Relaxed structures: InTaO4

One point defect at a time was put into InTaO4: O vacancy (next to 1 In and 2 Ta); Cu interstitial. The perfect cell has 24 atoms. Its lattice was held, and the atoms relaxed.

InTaO4 (P2/c), relaxed in r2SCAN+D3(BJ):
{"group": "P2/c", "cell": {"a": 4.833, "b": 5.782, "c": 5.156, "beta": 91.3}, "sites": [["In", "2e", 0, 0.1776, 0.25], ["O", "4g", 0.2406, 0.1192, 0.5989], ["O", "4g", 0.2849, 0.3975, 0.063], ["Ta", "2f", 0.5, 0.3262, 0.75]]}

A neutral O vacancy (next to 1 In and 2 Ta) in InTaO4 (P2/c), 24-atom cell, relaxed in r2SCAN+D3(BJ):
23
Lattice="-4.476 0 -5.3643 5.1794 0 -4.9242 -4.8277 -5.7821 -0.22" pbc="T T T"
Ta -1.775 -3.934 -9.149
In 0.683 -1.031 -9.059
O -5.412 -5.099 -8.527
O -0.787 -2.286 -8.151
O -2.884 -3.507 -7.535
O 1.684 -0.724 -7.191
In -4.359 -4.792 -6.686
Ta -1.979 -1.843 -6.638
In -0.008 -4.331 -6.151
O -5.804 -3.513 -5.784
O -0.728 -0.754 -5.716
O 4.085 -0.736 -5.495
O -8.157 -5.114 -5.041
O -2.979 -2.382 -5.004
O -3.315 -5.103 -4.848
O 1.7 -2.302 -4.762
Ta -2.265 -3.919 -3.83
In 0.246 -0.988 -3.823
O -5.765 -5.082 -3.353
O -1.178 -2.341 -2.972
O -3.347 -3.542 -2.356
O 1.346 -0.678 -2.049
Ta -2.304 -1.894 -1.373

A neutral Cu interstitial in InTaO4 (P2/c), 24-atom cell, relaxed in r2SCAN:
25
Lattice="-4.4843 0 -5.3759 5.191 0 -4.9365 -4.8377 -5.7997 -0.2197" pbc="T T T"
Ta -1.847 -3.926 -9.195
In 0.597 -1.059 -9.052
O -5.401 -5.111 -8.632
O -0.849 -2.341 -8.159
O -2.979 -3.52 -7.631
O 1.627 -0.738 -7.205
Cu -6.725 -5.285 -7.123
In -4.255 -4.789 -6.609
Ta -2.022 -2.029 -6.602
O -5.878 -3.532 -5.802
O -0.838 -0.799 -5.715
O -1.079 -3.53 -5.578
O 3.984 -0.735 -5.499
O -8.227 -5.151 -5.109
O -3.23 -2.407 -5.035
O 1.623 -2.351 -4.783
O -3.367 -5.195 -4.721
Ta -2.212 -3.883 -3.986
In 0.183 -1.086 -3.876
O -5.866 -5.154 -3.41
O -1.254 -2.36 -2.96
O -3.402 -3.552 -2.383
O 1.161 -0.815 -2.002
In -4.933 -4.828 -1.537
Ta -2.4 -1.931 -1.383

A neutral Cu interstitial in InTaO4 (P2/c), 24-atom cell, relaxed in PBE:
25
Lattice="-4.5206 0 -5.4257 5.2382 0 -4.9865 -4.8794 -5.8764 -0.2196" pbc="T T T"
Ta -1.859 -3.976 -9.285
In 0.603 -1.081 -9.148
O -5.454 -5.187 -8.782
O -0.86 -2.368 -8.23
O -3.004 -3.541 -7.728
O 1.64 -0.768 -7.279
Cu -6.705 -5.372 -7.205
In -4.267 -4.829 -6.66
Ta -2.037 -2.063 -6.666
O -5.941 -3.535 -5.825
O -0.872 -0.854 -5.737
O -1.114 -3.595 -5.647
O 4.023 -0.75 -5.578
O -8.288 -5.212 -5.149
O -3.26 -2.453 -5.091
O 1.64 -2.374 -4.831
O -3.402 -5.26 -4.734
Ta -2.234 -3.931 -4.023
In 0.188 -1.098 -3.897
O -5.926 -5.206 -3.435
O -1.277 -2.397 -2.987
O -3.416 -3.607 -2.394
O 1.189 -0.811 -2.008
In -4.965 -4.887 -1.544
Ta -2.427 -1.957 -1.393

A neutral Cu interstitial in InTaO4 (P2/c), 24-atom cell, relaxed in r2SCAN+D3(BJ):
25
Lattice="-4.476 0 -5.3643 5.1794 0 -4.9242 -4.8277 -5.7821 -0.22" pbc="T T T"
Ta -1.844 -3.917 -9.175
In 0.594 -1.058 -9.029
O -5.388 -5.096 -8.596
O -0.847 -2.339 -8.141
O -2.977 -3.511 -7.613
O 1.626 -0.728 -7.188
Cu -6.735 -5.26 -7.1
In -4.251 -4.777 -6.597
Ta -2.018 -2.021 -6.586
O -5.856 -3.524 -5.794
O -0.827 -0.786 -5.712
O -1.067 -3.509 -5.556
O 3.971 -0.727 -5.479
O -8.21 -5.142 -5.102
O -3.225 -2.401 -5.022
O 1.62 -2.351 -4.774
O -3.355 -5.186 -4.719
Ta -2.209 -3.873 -3.976
In 0.183 -1.089 -3.871
O -5.854 -5.147 -3.406
O -1.248 -2.354 -2.953
O -3.406 -3.532 -2.385
O 1.153 -0.816 -1.998
In -4.929 -4.812 -1.537
Ta -2.392 -1.923 -1.382
